Relaxed structures: In2Ga4AlSb7

In In2Ga4AlSb7, one Sb atom in 14 (next to 1 Ga and 3 In) was replaced by Se, Sn or Te. All runs used one cell of 28 atoms, in which the atoms and the lattice relaxed.

In2Ga4AlSb7 (started in Imm2), relaxed in optPBE-vdW (VASP):
{"group": "Cm", "cell": {"a": 7.785, "b": 31.538, "c": 4.496, "beta": 125.27}, "sites": [["Al", "2a", 0.0023, 0, 0.0023], ["Ga", "4b", 0.0024, 0.4309, 0.0022], ["Ga", "4b", 0.4997, 0.3624, 0.9999], ["In", "4b", 0.4982, 0.2117, 0.9981], ["Sb", "2a", 0.2578, 0.5, 0.2578], ["Sb", "4b", 0.2265, 0.2098, 0.2265], ["Sb", "4b", 0.2585, 0.0692, 0.2584], ["Sb", "4b", 0.2597, 0.3626, 0.2598]]}

In2Ga4AlSb7 (Imm2), relaxed in HSE06 (our DFT code):
{"group": "Imm2", "cell": {"a": 4.422, "b": 31.04, "c": 6.254}, "sites": [["Al", "2a", 0, 0, 0.9977], ["Ga", "4d", 0, 0.1379, 0], ["Ga", "4d", 0, 0.4306, 0.9976], ["In", "4d", 0, 0.2882, 0.0015], ["Sb", "2b", 0, 0.5, 0.7447], ["Sb", "4d", 0, 0.0695, 0.742], ["Sb", "4d", 0, 0.21, 0.7724], ["Sb", "4d", 0, 0.3623, 0.7404]]}

Se substituting for Sb (next to 1 Ga and 3 In) in In2Ga4AlSb7 (Imm2), 1 in 14, relaxed in r2SCAN (our DFT code):
28
Lattice="-4.4248 -0.0014 6.252 -4.4185 0.0017 -6.2475 -2.2118 -15.5172 3.13" pbc="T T T"
In -6.657 -6.568 -3.068
Sb -4.421 -11.268 -1.634
Sb -4.422 -2.146 -1.622
Sb -4.423 -6.513 -1.376
Ga -4.423 -13.378 -0.012
In -4.423 -8.975 0
In -8.845 -8.903 0.031
Ga -4.422 -4.252 0
Sb -6.632 -13.348 1.506
Sb -6.617 -4.295 1.509
Sb -2.227 -4.293 1.507
Sb -6.635 -0.01 1.518
Sb -6.612 -8.972 1.725
Sb -2.232 -8.982 1.722
Al -6.634 -15.507 3.112
Ga -2.206 -11.253 3.115
Ga -6.639 -11.237 3.124
Ga -6.645 -2.154 3.104
Ga -2.202 -2.144 3.095
In -6.609 -6.565 3.191
Sb -4.42 -15.511 4.644
Sb -4.419 -11.217 4.617
Sb -4.421 -2.196 4.614
Se -4.42 -6.496 4.867
Ga -4.424 -13.348 6.231
Al -4.426 -0.026 6.222
Ga -4.427 -4.313 6.255
Sb -6.635 -13.373 7.753

Se substituting for Sb (next to 1 Ga and 3 In) in In2Ga4AlSb7 (Imm2), 1 in 14, relaxed in PBEsol (our DFT code):
28
Lattice="-4.4054 -0.0014 6.2241 -4.4027 0.0018 -6.2222 -2.202 -15.4401 3.1161" pbc="T T T"
In -6.629 -6.535 -3.057
Sb -4.404 -11.215 -1.629
Sb -4.405 -2.134 -1.618
Sb -4.406 -6.481 -1.37
Ga -4.405 -13.314 -0.01
In -4.405 -8.932 -0.006
In -8.809 -8.849 0.031
Ga -4.405 -4.228 0
Sb -6.606 -13.279 1.496
Sb -6.592 -4.275 1.5
Sb -2.217 -4.271 1.499
Sb -6.609 -0.012 1.511
Sb -6.583 -8.925 1.715
Sb -2.226 -8.937 1.713
Al -6.606 -15.427 3.1
Ga -6.611 -11.179 3.11
Ga -2.196 -11.199 3.102
Ga -6.619 -2.146 3.091
Ga -2.191 -2.132 3.083
In -6.581 -6.532 3.177
Sb -4.401 -15.429 4.625
Sb -4.401 -11.152 4.597
Sb -4.403 -2.194 4.591
Se -4.4 -6.469 4.838
Ga -4.405 -13.274 6.205
Ga -4.407 -4.303 6.225
Al -4.406 -0.032 6.195
Sb -6.607 -13.308 7.717

Se substituting for Sb (next to 1 Ga and 3 In) in In2Ga4AlSb7 (Imm2), 1 in 14, relaxed in optPBE-vdW (VASP):
28
Lattice="-4.505 -0.0005 6.3572 -4.4933 0.0014 -6.3489 -2.2509 -15.7558 3.181" pbc="T T T"
In -6.77 -6.671 -3.118
Sb -4.496 -11.447 -1.659
Sb -4.497 -2.165 -1.648
Sb -4.501 -6.612 -1.394
Ga -4.498 -13.595 -0.011
In -4.499 -9.115 -0.004
In -8.999 -9.035 0.049
Ga -4.5 -4.307 0.001
Sb -6.745 -13.561 1.535
Sb -6.73 -4.358 1.538
Sb -2.271 -4.354 1.537
Sb -6.752 -0.012 1.527
Sb -2.278 -9.126 1.749
Sb -6.718 -9.11 1.753
Ga -2.242 -2.165 3.147
Al -6.75 -15.743 3.164
Ga -6.755 -11.413 3.182
Ga -2.246 -11.437 3.169
In -6.736 -6.666 3.245
Ga -6.763 -2.18 3.157
Sb -4.497 -15.743 4.705
Sb -4.496 -11.38 4.7
Sb -4.5 -2.225 4.693
Se -4.501 -6.598 4.942
Ga -4.502 -13.552 6.338
Al -4.508 -0.032 6.326
Ga -4.51 -4.379 6.365
Sb -6.753 -13.593 7.884

Se substituting for Sb (next to 1 Ga and 3 In) in In2Ga4AlSb7 (Imm2), 1 in 14, relaxed in HSE06 (our DFT code):
28
Lattice="-4.4108 -0.0006 6.2511 -4.4162 0.0005 -6.2549 -2.2056 -15.5493 3.1268" pbc="T T T"
In -6.643 -6.586 -3.08
Sb -4.417 -11.281 -1.631
Sb -4.417 -2.154 -1.619
Sb -4.417 -6.53 -1.383
Ga -4.414 -13.405 -0.02
In -4.413 -8.986 -0.003
In -8.827 -8.923 0.008
Ga -4.414 -4.269 0
Sb -6.623 -13.383 1.503
Sb -6.606 -4.31 1.513
Sb -2.223 -4.307 1.514
Sb -6.624 -0.005 1.514
Sb -6.605 -8.991 1.714
Sb -2.223 -8.995 1.716
Al -6.619 -15.54 3.102
Ga -6.626 -11.26 3.113
Ga -2.198 -11.27 3.108
Ga -6.627 -2.157 3.098
Ga -2.196 -2.148 3.091
In -6.595 -6.586 3.179
Sb -4.408 -15.539 4.64
Sb -4.41 -11.239 4.616
Sb -4.409 -2.19 4.621
Se -4.409 -6.516 4.854
Ga -4.41 -13.377 6.223
Ga -4.411 -4.328 6.248
Al -4.409 -0.017 6.218
Sb -6.615 -13.399 7.755

Sn substituting for Sb (next to 1 Ga and 3 In) in In2Ga4AlSb7 (Imm2), 1 in 14, relaxed in r2SCAN (our DFT code):
28
Lattice="-4.3752 -0.002 6.2963 -4.3701 0.0037 -6.2928 -2.1847 -15.5699 3.1552" pbc="T T T"
Sb -4.369 -11.287 -1.62
Sb -4.371 -2.168 -1.623
Sb -4.371 -6.533 -1.43
Ga -4.369 -13.405 -0.009
In -4.37 -8.974 0.019
Ga -4.373 -4.286 0.002
Al -4.372 -0.007 -0.014
Sb -6.556 -13.411 1.54
Sb -6.571 -4.259 1.513
Sb -2.173 -4.262 1.511
Sb -2.187 -0.011 1.556
Sb -6.579 -9.06 1.734
Sb -2.16 -9.056 1.731
Al -2.187 -15.553 3.144
In -6.505 -6.596 3.116
In -2.243 -6.596 3.114
Ga -6.55 -2.154 3.137
Ga -2.199 -2.163 3.138
Ga -6.549 -11.292 3.16
Ga -2.196 -11.283 3.159
Sb -8.743 -15.565 4.712
Sb -4.371 -11.317 4.689
Sb -4.374 -2.139 4.688
Sn -4.371 -6.524 4.927
Ga -4.374 -13.43 6.289
In -4.374 -8.96 6.253
Ga -4.377 -4.284 6.265
Sb -6.559 -13.399 7.835

Sn substituting for Sb (next to 1 Ga and 3 In) in In2Ga4AlSb7 (Imm2), 1 in 14, relaxed in PBEsol (our DFT code):
28
Lattice="-4.3511 -0.002 6.276 -4.3479 0.0032 -6.2738 -2.1734 -15.4967 3.1445" pbc="T T T"
Sb -4.347 -11.23 -1.615
Sb -4.348 -2.161 -1.62
Sb -4.349 -6.504 -1.432
Ga -4.347 -13.339 -0.011
In -4.348 -8.927 0.016
Ga -4.349 -4.27 0.001
Al -4.349 -0.01 -0.015
Sb -6.522 -13.348 1.533
Sb -6.537 -4.24 1.508
Sb -2.161 -4.244 1.507
Sb -2.176 -0.013 1.554
Sb -6.548 -9.017 1.725
Sb -2.147 -9.012 1.723
Al -2.175 -15.477 3.136
Ga -6.514 -11.24 3.148
Ga -2.184 -11.228 3.149
In -6.466 -6.566 3.102
In -2.234 -6.566 3.1
Ga -2.187 -2.156 3.13
Ga -6.514 -2.145 3.128
Sb -8.696 -15.492 4.699
Sb -4.349 -11.266 4.674
Sb -4.35 -2.126 4.674
Sn -4.348 -6.492 4.915
In -4.349 -8.922 6.227
Ga -4.352 -4.258 6.247
Ga -4.351 -13.369 6.27
Sb -6.524 -13.332 7.809

Sn substituting for Sb (next to 1 Ga and 3 In) in In2Ga4AlSb7 (Imm2), 1 in 14, relaxed in optPBE-vdW (VASP):
28
Lattice="-4.4554 -0.0022 6.3968 -4.4487 0.0036 -6.3922 -2.2252 -15.835 3.2056" pbc="T T T"
Sb -4.449 -11.477 -1.64
Sb -4.45 -2.196 -1.646
Sb -4.449 -6.646 -1.452
Ga -4.449 -13.639 -0.009
In -4.45 -9.125 0.028
Ga -4.452 -4.356 0.007
Al -4.453 -0.008 -0.016
Sb -6.691 -4.332 1.543
Sb -2.211 -4.336 1.539
Sb -6.676 -13.651 1.565
Sb -2.228 -0.011 1.563
Sb -6.704 -9.216 1.76
Sb -2.196 -9.212 1.758
Al -2.228 -15.816 3.194
Ga -6.672 -11.491 3.212
Ga -2.237 -11.481 3.214
In -6.624 -6.712 3.169
In -2.281 -6.711 3.166
Ga -6.671 -2.182 3.188
Ga -2.237 -2.193 3.189
Sb -8.903 -15.83 4.771
Sb -4.453 -11.51 4.767
Sb -4.453 -2.163 4.763
Sn -4.449 -6.631 5.005
In -4.456 -9.11 6.349
Ga -4.455 -13.667 6.389
Ga -4.456 -4.349 6.365
Sb -6.68 -13.636 7.962

Te substituting for Sb (next to 1 Ga and 3 In) in In2Ga4AlSb7 (Imm2), 1 in 14, relaxed in r2SCAN (our DFT code):
28
Lattice="-4.4313 0.0025 6.2708 -4.4424 -0.0025 -6.2786 -2.2155 -15.6319 3.1292" pbc="T T T"
In -6.578 -6.623 -3.192
Ga -6.649 -11.352 -3.15
Sb -4.44 -11.364 -1.646
Sb -4.44 -2.148 -1.629
Sb -4.44 -6.559 -1.385
Ga -4.437 -13.481 -0.019
In -4.436 -9.049 -0.032
Ga -4.436 -4.27 -0.022
Ga -8.874 -4.212 0.04
In -8.871 -9.125 0.052
Sb -6.655 -13.461 1.5
Sb -6.632 -4.275 1.508
Sb -2.243 -4.276 1.512
Sb -6.623 -9.078 1.713
Sb -2.25 -9.083 1.716
Al -6.652 -15.62 3.113
Ga -6.659 -11.345 3.127
In -6.725 -6.617 3.089
Ga -6.66 -2.138 3.121
Ga -2.207 -2.138 3.123
Sb -8.871 -15.627 4.649
Sb -4.433 -11.367 4.618
Sb -4.434 -2.145 4.634
Sb -4.434 -15.629 4.651
Te -4.431 -6.561 4.867
Ga -4.43 -13.48 6.255
Sb -6.65 -13.462 7.773
Al -6.646 -15.621 9.387

Te substituting for Sb (next to 1 Ga and 3 In) in In2Ga4AlSb7 (Imm2), 1 in 14, relaxed in PBEsol (our DFT code):
28
Lattice="-4.4138 0.0019 6.2443 -4.4259 -0.0019 -6.2528 -2.2068 -15.5538 3.1174" pbc="T T T"
In -6.554 -6.59 -3.175
Ga -6.623 -11.295 -3.135
Ga -6.623 -2.13 -3.141
Sb -4.423 -11.308 -1.64
Sb -4.423 -2.136 -1.624
Sb -4.424 -6.527 -1.377
Ga -4.42 -13.414 -0.015
In -8.838 -9.07 0.049
In -4.418 -9.004 -0.034
Ga -8.84 -4.198 0.04
Ga -4.419 -4.247 -0.021
Sb -6.629 -13.39 1.492
Sb -6.607 -4.257 1.501
Sb -2.234 -4.256 1.506
Sb -6.597 -9.03 1.703
Sb -2.243 -9.037 1.707
Al -6.626 -15.539 3.103
Ga -6.633 -11.286 3.114
In -6.698 -6.584 3.08
Ga -6.635 -2.131 3.109
Sb -8.837 -15.551 4.632
Sb -4.416 -15.549 4.634
Sb -4.416 -11.308 4.598
Sb -4.416 -2.141 4.612
Te -4.413 -6.528 4.843
Ga -4.413 -13.41 6.234
Sb -6.625 -13.396 7.739
Al -6.62 -15.547 9.35

Te substituting for Sb (next to 1 Ga and 3 In) in In2Ga4AlSb7 (Imm2), 1 in 14, relaxed in optPBE-vdW (VASP):
28
Lattice="-4.5026 0.003 6.3748 -4.5146 -0.003 -6.3833 -2.2513 -15.8887 3.1799" pbc="T T T"
Ga -6.756 -11.546 -3.202
In -6.68 -6.734 -3.244
Sb -4.512 -11.553 -1.669
Sb -4.512 -2.171 -1.654
Sb -4.512 -6.665 -1.404
Ga -4.509 -13.713 -0.019
In -4.505 -9.197 -0.036
Ga -9.017 -4.282 0.043
Ga -4.508 -4.333 -0.024
In -9.015 -9.268 0.057
Sb -6.763 -13.693 1.526
Sb -6.737 -4.344 1.538
Sb -2.282 -4.346 1.543
Sb -6.725 -9.23 1.739
Sb -2.29 -9.235 1.744
In -6.84 -6.728 3.139
Al -6.759 -15.875 3.161
Ga -6.768 -11.536 3.177
Ga -6.769 -2.166 3.169
Ga -2.242 -2.165 3.172
Sb -9.014 -15.884 4.709
Sb -4.505 -15.881 4.712
Sb -4.505 -11.546 4.698
Sb -4.506 -2.176 4.713
Te -4.503 -6.668 4.941
Ga -4.502 -13.704 6.358
Sb -6.758 -13.696 7.905
Al -6.753 -15.881 9.538

Te substituting for Sb (next to 1 Ga and 3 In) in In2Ga4AlSb7 (Imm2), 1 in 14, relaxed in HSE06 (our DFT code):
28
Lattice="-4.4345 0.0009 6.2706 -4.4553 -0.0008 -6.2853 -2.2172 -15.6117 3.1332" pbc="T T T"
Ga -6.664 -11.33 -3.152
In -6.596 -6.614 -3.192
Sb -4.452 -11.337 -1.644
Sb -4.451 -2.149 -1.63
Sb -4.45 -6.553 -1.399
Ga -4.444 -13.461 -0.02
In -4.441 -9.029 -0.031
Ga -4.444 -4.272 -0.019
Ga -8.888 -4.213 0.045
In -8.885 -9.107 0.05
Sb -6.667 -13.443 1.5
Sb -6.641 -4.281 1.508
Sb -2.25 -4.28 1.515
Sb -6.635 -9.065 1.703
Sb -2.252 -9.066 1.71
Al -6.662 -15.599 3.11
Ga -6.669 -11.327 3.129
In -6.729 -6.613 3.091
Ga -6.667 -2.139 3.118
Ga -2.209 -2.138 3.122
Sb -8.886 -15.607 4.644
Sb -4.439 -15.606 4.649
Sb -4.439 -11.34 4.622
Sb -4.438 -2.148 4.637
Te -4.437 -6.561 4.861
Ga -4.433 -13.46 6.257
Sb -6.657 -13.446 7.777
Al -6.65 -15.601 9.387
